Relaxed structures: GeSc4Se7

A uniaxial stress strained GeSc4Se7 along [11-20]. Positive strain is tensile. Indices refer to the conventional cell of the ordered crystal (P-3m1). The atoms and the rest of the lattice relaxed, so that the only stress is the imposed one.

GeSc4Se7 (P-3m1), relaxed in LDA (GPAW):
{"group": "P-3m1", "cell": {"a": 3.791, "c": 21.411}, "sites": [["Ge", "1a", 0, 0, 0], ["Sc", "2d", "1/3", "2/3", 0.1582], ["Sc", "2d", "1/3", "2/3", 0.4196], ["Se", "1b", 0, 0, 0.5], ["Se", "2c", 0, 0, 0.2205], ["Se", "2d", "1/3", "2/3", 0.643], ["Se", "2d", "1/3", "2/3", 0.9234]]}

GeSc4Se7 (P-3m1), +0.75% uniaxial strain along [11-20], relaxed in r2SCAN+rVV10 (VASP):
{"group": "C2/m", "cell": {"a": 6.71, "b": 3.91, "c": 22.005, "beta": 90.1}, "sites": [["Ge", "2a", 0, 0, 0], ["Sc", "4i", 0.1664, 0.5, 0.8437], ["Sc", "4i", 0.1674, 0.5, 0.5804], ["Se", "2c", 0, 0, 0.5], ["Se", "4i", 0.0005, 0, 0.7837], ["Se", "4i", 0.1663, 0.5, 0.0752], ["Se", "4i", 0.1666, 0.5, 0.3594]]}

GeSc4Se7 (P-3m1), +0.75% uniaxial strain along [11-20], relaxed in rev-vdW-DF2 (VASP):
{"group": "C2/m", "cell": {"a": 6.696, "b": 3.901, "c": 21.958, "beta": 90.12}, "sites": [["Ge", "2a", 0, 0, 0], ["Sc", "4i", 0.1663, 0.5, 0.8425], ["Sc", "4i", 0.1675, 0.5, 0.5803], ["Se", "2c", 0, 0, 0.5], ["Se", "4i", 0.0004, 0, 0.7817], ["Se", "4i", 0.1663, 0.5, 0.0766], ["Se", "4i", 0.1665, 0.5, 0.3586]]}

GeSc4Se7 (P-3m1), +1.5% uniaxial strain along [11-20], relaxed in r2SCAN+rVV10 (VASP):
{"group": "C2/m", "cell": {"a": 6.698, "b": 3.939, "c": 21.966, "beta": 90.2}, "sites": [["Ge", "2a", 0, 0, 0], ["Sc", "4i", 0.166, 0.5, 0.8437], ["Sc", "4i", 0.1683, 0.5, 0.5805], ["Se", "2c", 0, 0, 0.5], ["Se", "4i", 0.0009, 0, 0.7839], ["Se", "4i", 0.1658, 0.5, 0.0752], ["Se", "4i", 0.1664, 0.5, 0.3595]]}

GeSc4Se7 (P-3m1), +1.5% uniaxial strain along [11-20], relaxed in rev-vdW-DF2 (VASP):
{"group": "C2/m", "cell": {"a": 6.684, "b": 3.931, "c": 21.931, "beta": 90.25}, "sites": [["Ge", "2a", 0, 0, 0], ["Sc", "4i", 0.1658, 0.5, 0.8426], ["Sc", "4i", 0.1684, 0.5, 0.5803], ["Se", "2c", 0, 0, 0.5], ["Se", "4i", 0.0006, 0, 0.782], ["Se", "4i", 0.166, 0.5, 0.0766], ["Se", "4i", 0.1662, 0.5, 0.3588]]}

GeSc4Se7 (P-3m1), +2.25% uniaxial strain along [11-20], relaxed in r2SCAN+rVV10 (VASP):
{"group": "C2/m", "cell": {"a": 6.686, "b": 3.968, "c": 21.927, "beta": 90.34}, "sites": [["Ge", "2a", 0, 0, 0], ["Sc", "4i", 0.1652, 0.5, 0.8436], ["Sc", "4i", 0.1695, 0.5, 0.5805], ["Se", "2c", 0, 0, 0.5], ["Se", "4i", 0.0008, 0, 0.7841], ["Se", "4i", 0.1656, 0.5, 0.0752], ["Se", "4i", 0.1658, 0.5, 0.3597]]}

GeSc4Se7 (P-3m1), +2.25% uniaxial strain along [11-20], relaxed in rev-vdW-DF2 (VASP):
{"group": "C2/m", "cell": {"a": 6.672, "b": 3.96, "c": 21.885, "beta": 90.38}, "sites": [["Ge", "2a", 0, 0, 0], ["Sc", "4i", 0.1654, 0.5, 0.8425], ["Sc", "4i", 0.1693, 0.5, 0.5804], ["Se", "2c", 0, 0, 0.5], ["Se", "4i", 0.001, 0, 0.7821], ["Se", "4i", 0.1657, 0.5, 0.0766], ["Se", "4i", 0.166, 0.5, 0.3589]]}

GeSc4Se7 (P-3m1), +2.25% uniaxial strain along [11-20], relaxed in LDA (GPAW):
{"group": "C2/m", "cell": {"a": 6.531, "b": 3.876, "c": 21.299, "beta": 90.34}, "sites": [["Ge", "2a", 0, 0, 0], ["Sc", "4i", 0.1661, 0.5, 0.8419], ["Sc", "4i", 0.1687, 0.5, 0.5805], ["Se", "2c", 0, 0, 0.5], ["Se", "4i", 0.0019, 0, 0.7802], ["Se", "4i", 0.1655, 0.5, 0.0765], ["Se", "4i", 0.1668, 0.5, 0.3575]]}

GeSc4Se7 (P-3m1), +2.25% uniaxial strain along [11-20], other dimensions held, relaxed in r2SCAN+rVV10 (VASP):
{"group": "C2/m", "cell": {"a": 6.722, "b": 3.968, "c": 22.043, "beta": 90.0}, "sites": [["Ge", "2a", 0, 0, 0], ["Sc", "4i", 0.1672, 0.5, 0.8444], ["Sc", "4i", 0.1683, 0.5, 0.5802], ["Se", "2c", 0, 0, 0.5], ["Se", "4i", 0.0032, 0, 0.7853], ["Se", "4i", 0.1649, 0.5, 0.0749], ["Se", "4i", 0.1676, 0.5, 0.3605]]}

GeSc4Se7 (P-3m1), +2.25% uniaxial strain along [11-20], other dimensions held, relaxed in rev-vdW-DF2 (VASP):
{"group": "C2/m", "cell": {"a": 6.707, "b": 3.96, "c": 22.002, "beta": 90.0}, "sites": [["Ge", "2a", 0, 0, 0], ["Sc", "4i", 0.1676, 0.5, 0.8432], ["Sc", "4i", 0.1679, 0.5, 0.58], ["Se", "2c", 0, 0, 0.5], ["Se", "4i", 0.0038, 0, 0.7833], ["Se", "4i", 0.1648, 0.5, 0.0762], ["Se", "4i", 0.168, 0.5, 0.3598]]}
